Relaxed structures: ZrCl

Biaxial strain was applied to a sheet of ZrCl in its plane. Positive strain is tensile. Only the atoms relaxed in the strained cells.

A sheet of ZrCl, relaxed in r2SCAN (VASP):
4
Lattice="3.4411 0 0 -1.7206 2.9801 0 0 0 18.8526" pbc="T T F"
Cl 1.721 0.993 6.506
Zr 0 0 8.243
Zr 0 1.987 10.61
Cl 1.721 0.993 12.347

A sheet of ZrCl, -0.8% biaxial strain in its plane, relaxed in PBEsol (Quantum ESPRESSO):
4
Lattice="3.3637 0 0 -1.6819 2.9131 0 0 0 18.8526" pbc="T T F"
Cl 1.682 0.971 6.501
Zr 0 0 8.233
Zr 0 1.942 10.619
Cl 1.682 0.971 12.351

A sheet of ZrCl, -0.8% biaxial strain in its plane, relaxed in r2SCAN (VASP):
4
Lattice="3.4135 0 0 -1.7067 2.9562 0 0 0 18.8526" pbc="T T F"
Cl 1.707 0.985 6.488
Zr 0 0 8.237
Zr 0 1.971 10.616
Cl 1.707 0.985 12.365

A sheet of ZrCl, -0.8% biaxial strain in its plane, relaxed in LDA (CP2K):
4
Lattice="3.3314 0 0 -1.6657 2.885 0 0 0 18.8526" pbc="T T F"
Cl 1.666 0.962 6.519
Zr 0 0 8.241
Zr 0 1.923 10.611
Cl 1.666 0.962 12.334

A sheet of ZrCl, +0.8% biaxial strain in its plane, relaxed in PBEsol (Quantum ESPRESSO):
4
Lattice="3.418 0 0 -1.709 2.96 0 0 0 18.8526" pbc="T T F"
Cl 1.709 0.987 6.537
Zr 0 0 8.245
Zr 0 1.973 10.608
Cl 1.709 0.987 12.316

A sheet of ZrCl, +0.8% biaxial strain in its plane, relaxed in r2SCAN (VASP):
4
Lattice="3.4685 0 0 -1.7343 3.0038 0 0 0 18.8526" pbc="T T F"
Cl 1.734 1.001 6.522
Zr 0 0 8.248
Zr 0 2.003 10.605
Cl 1.734 1.001 12.331

A sheet of ZrCl, +0.8% biaxial strain in its plane, relaxed in LDA (CP2K):
4
Lattice="3.3851 0 0 -1.6925 2.9316 0 0 0 18.8526" pbc="T T F"
Cl 1.693 0.977 6.554
Zr 0 0 8.253
Zr 0 1.954 10.6
Cl 1.693 0.977 12.299

A sheet of ZrCl, +1.6% biaxial strain in its plane, relaxed in PBEsol (Quantum ESPRESSO):
4
Lattice="3.4451 0 0 -1.7225 2.9835 0 0 0 18.8526" pbc="T T F"
Cl 1.723 0.995 6.554
Zr 0 0 8.251
Zr 0 1.989 10.602
Cl 1.723 0.995 12.299

A sheet of ZrCl, +1.6% biaxial strain in its plane, relaxed in r2SCAN (VASP):
4
Lattice="3.4961 0 0 -1.748 3.0277 0 0 0 18.8526" pbc="T T F"
Cl 1.748 1.009 6.537
Zr 0 0 8.252
Zr 0 2.018 10.601
Cl 1.748 1.009 12.315

A sheet of ZrCl, +1.6% biaxial strain in its plane, relaxed in LDA (CP2K):
4
Lattice="3.412 0 0 -1.706 2.9548 0 0 0 18.8526" pbc="T T F"
Cl 1.706 0.985 6.572
Zr 0 0 8.259
Zr 0 1.97 10.594
Cl 1.706 0.985 12.28
